Trigonal KNa2InCl6 from first principles

This crystal was modelled from K3InCl6 (R-3) by replacing 66.7% of the K by Cs in an ordered pattern, then replacing Cs by Na.

Method
Structure relaxed by r2SCAN in our DFT code. Also run on that structure: the hybrid HSE06 (our DFT code). Relaxed separately: PBEsol (our DFT code).

Computing times, on virtual CPUs of a shared AMD EPYC server
Method | k-points | One run
r2SCAN (our DFT code) | 4×4×4 | 44 s on 1 CPU
PBEsol (our DFT code) | 4×4×4 | 27 s on 1 CPU
r2SCAN+D3(BJ) (GPAW) | 4×4×4 | not given
MGGAC (VASP) | 4×4×4 | not given
TPSSh (VASP) | 2×2×2 | not given
HSE06 (our DFT code) | 2×2×2 | 41 s on 1 CPU
One run is the wall time to compute the 10-atom cell from scratch, at fixed geometry with those k-points, plus any analysis of its bands, orbitals and charges, which differs between methods.

An atom moved by 0.9 Å as the cell relaxed, so its bonds may not be those that it was built with.

Properties
Property | Method and value
Band gap (eV) | r2SCAN gives 4.38, HSE06 gives 5.18, PBEsol gives 3.73
Formation energy (eV/atom) | r2SCAN gives −1.841, PBEsol gives −1.613
Volume per atom (Å³) | r2SCAN gives 28.00, PBEsol gives 27.78
Mean static permittivity | r2SCAN gives 5.7, PBEsol gives 6.2
Bulk modulus (GPa) | PBEsol gives 20
Harmonic-mean electron mass (m_e) | r2SCAN gives 0.795, PBEsol gives 0.686

In r2SCAN the gap is indirect; the valence edge is mainly Cl p; the conduction edge is mainly In s and Cl p.

Stability
At 0 K, r2SCAN finds no imaginary vibration at the zone centre.

Structure
The crystal is trigonal (R-3). Its primitive cell in fractional coordinates:
a, b, c = 7.393, 7.393, 7.393 Å; α, β, γ = 59.12°, 59.12°, 59.12°
Cl 0.5749 0.8658 0.3067
Cl 0.4251 0.1342 0.6933
Cl 0.3067 0.5749 0.8658
Cl 0.6933 0.4251 0.1342
Cl 0.8658 0.3067 0.5749
Cl 0.1342 0.6933 0.4251
K 0 0 0
Na 0.3022 0.3022 0.3022
Na 0.6978 0.6978 0.6978
In 0.5 0.5 0.5

K has 6 Cl at 3.10 Å; Na has 6 Cl at 2.79 to 2.93 Å; In has 6 Cl at 2.53 Å.